Crystal record: KLiSeO4 (I-4m2)

KLiSeO4 was modelled from CsLiSeO4 (F-43m) by replacing Cs by K, then rearranging the Li and Se atoms into a pattern of space group I-4m2.

Method
r2SCAN: meta-GGA DFT (our DFT code), gave the structure
MACE-MPA-0: machine-learned potential, relaxed for itself

Computing times, on virtual CPUs of a shared AMD EPYC server
Method | k-points | One run
r2SCAN (our DFT code) | 6×6×6 | 2.8 min on 2 CPUs
r2SCAN (VASP) | 6×6×6 | not given
TASK (VASP) | 6×6×6 | not given
r2SCAN (our DFT code, second run) | 6×6×6 | 78 s on 2 CPUs
HSE06 (our DFT code) | 6×6×6 | 2.7 min on 16 CPUs
MACE-MPA-0 | n/a | under 1 s on 1 CPU
One run is the wall time to compute the 21-atom cell from scratch, at fixed geometry with those k-points, plus any analysis of its bands, orbitals and charges, which differs between methods.

An atom moved by 1.0 Å as the cell relaxed, so its bonds may not be those that it was built with. The cell's proportions changed by 22% as it relaxed. A machine-learned potential finds that this structure, once disturbed, distorts and gains at least 215 meV per atom. A review of the runs doubts the band gap and formation energy from r2SCAN (our DFT code), TASK (VASP), r2SCAN (our DFT code, second run) and HSE06 (our DFT code), as a missing or small moment may come from starting with too little spin, or none.

Properties
Property | Method and value
Formation energy (eV/atom) | r2SCAN gives −0.761, MACE-MPA-0 gives −0.952
Volume per atom (Å³) | r2SCAN gives 23.37, MACE-MPA-0 gives 24.33

It has no band gap in r2SCAN. It has none in HSE06 either. The hybrid PBE0 in our DFT code has no result, as its electronic state failed the program's own checks. The hybrid PBE0 in the program VASP has no result, as it ends with partly filled bands, in which exact exchange at long range can trap a run.

Stability
At 0 K, MACE-MPA-0 finds it unstable, with imaginary vibration at the zone centre (down to 131i cm⁻¹). In r2SCAN another ordering, of space group Imm2, lies 732 meV/atom lower.

Structure
Tetragonal, I-4m2 (No. 119), with a = 6.588 Å, c = 22.611 Å
Li 4f (1/2, 0, 0.0623), 2b (0, 0, 1/2)
Se 2c (0, 1/2, 1/4), 4e (0, 0, 0.1512)
O 8i (0, 0.297, 0.2074), 8i (0.246, 0, 0.4695), 8i (0.200, 0, 0.1080)
K 4e (0, 0, 0.3766), 2a (0, 0, 0)